MgInSb (F-43m)

MgInSb was derived from MgAgSb (F-43m) by replacing Ag by In.

How was it computed?
Structure relaxed by PBEsol in the program Quantum ESPRESSO. Relaxed separately: the hybrid HSE06 (VASP), the machine-learned potential PET-OMat-S and TM (VASP).

Computing times, on virtual CPUs of a shared AMD EPYC server
Method | k-points | One run
PBEsol (Quantum ESPRESSO) | 10×10×10 | 2 min on 1 CPU
TM (VASP) | 10×10×10 | not given
sX-LDA (VASP) | 8×8×8 | not given
HSE06 (VASP) | 8×8×8 | not given
PET-OMat-S | n/a | under 1 s on 1 CPU
One run is the wall time to compute the 3-atom cell from scratch, at fixed geometry with those k-points, plus any analysis of its bands, orbitals and charges, which differs between methods. sX-LDA (VASP) takes its exact exchange from every second k-point along each axis. HSE06 (VASP) takes its exact exchange from every second k-point along each axis.

A machine-learned potential finds that this structure, once disturbed, distorts and gains at least 256 meV per atom. PBEsol: This metal's shear constants change too much with the k-mesh or smearing to give. The Fermi velocity is from interpolated bands, which at times puts it 10 to 20% too low. HSE06 tends to make a metal's bands too wide and its moments too large, so a GGA is often nearer to measurement. TM is Tao and Mo's meta-GGA, which comes from an expansion of the density matrix. The density of states is a broadened average over interpolated bands, and can be 20% or more from the value at the Fermi level itself.

Where are the atoms?
The crystal is cubic (F-43m). Its primitive cell in fractional coordinates:
a, b, c = 4.957, 4.957, 4.957 Å; α, β, γ = 60°, 60°, 60°
Mg 0.5 0.5 0.5
In 0.75 0.75 0.75
Sb 0 0 0

What does the calculation predict?
Property | PBEsol | HSE06 | PET-OMat-S | TM
Formation energy (eV/atom) | 0.084 | 0.096 | 0.066 | 0.148
Volume per atom (Å³) | 28.71 | 29.36 | 29.80 | 28.30
Density of states at E_F (states/eV per atom) | 0.35 | 0.29 | n/a | 0.36
Highest phonon at Γ (cm⁻¹) | 147 | 143 | 131 | n/a
Mean Fermi velocity (10⁵ m/s) | 7.1 | 7.1 | n/a | 7.2

It has no band gap in PBEsol, and the states at the Fermi level are mainly Sb p and In s. It has none in sX-LDA or HSE06 either.

What is known of its stability?
At 0 K, PET-OMat-S finds it unstable against strain. In PBEsol it is unstable against its elements.